Relaxed structures: SrPb3

In SrPb3, a fraction x of the Sr atoms was replaced by Ba. Every composition used one cell of 8 atoms with 2 of these sites, and the atoms and the lattice relaxed.

SrPb3 (Pm-3m), relaxed in PBE+D3(BJ) (CP2K):
{"group": "Pm-3m", "cell": {"a": 5.011}, "sites": [["Pb", "3c", 0, 0.5, 0.5], ["Sr", "1a", 0, 0, 0]]}

BaSrPb6 (Fm-3m), unstable to distortion according to a learned potential, relaxed in PBE (GPAW):
{"group": "Fm-3m", "cell": {"a": 10.187}, "sites": [["Ba", "4a", 0, 0, 0], ["Pb", "24d", 0, 0.25, 0.25], ["Sr", "4b", 0, 0, 0.5]]}

BaSrPb6 (Fm-3m), unstable to distortion according to a learned potential, relaxed in PBEsol (VASP):
{"group": "Fm-3m", "cell": {"a": 9.961}, "sites": [["Ba", "4a", 0, 0, 0], ["Pb", "24d", 0, 0.25, 0.25], ["Sr", "4b", 0, 0, 0.5]]}

BaSrPb6 (Fm-3m), unstable to distortion according to a learned potential, relaxed in PBE+D3(BJ) (CP2K):
{"group": "Fm-3m", "cell": {"a": 10.13}, "sites": [["Ba", "4a", 0, 0, 0], ["Pb", "24d", 0, 0.25, 0.25], ["Sr", "4b", 0, 0, 0.5]]}

BaPb3 (Pm-3m), relaxed in r2SCAN (VASP):
{"group": "Pm-3m", "cell": {"a": 5.108}, "sites": [["Ba", "1a", 0, 0, 0], ["Pb", "3c", 0, 0.5, 0.5]]}

BaPb3 (Pm-3m), relaxed in PBE (GPAW):
{"group": "Pm-3m", "cell": {"a": 5.141}, "sites": [["Ba", "1a", 0, 0, 0], ["Pb", "3c", 0, 0.5, 0.5]]}

BaPb3 (Pm-3m), relaxed in PBE+D3(BJ) (CP2K):
{"group": "Pm-3m", "cell": {"a": 5.116}, "sites": [["Ba", "1a", 0, 0, 0], ["Pb", "3c", 0, 0.5, 0.5]]}
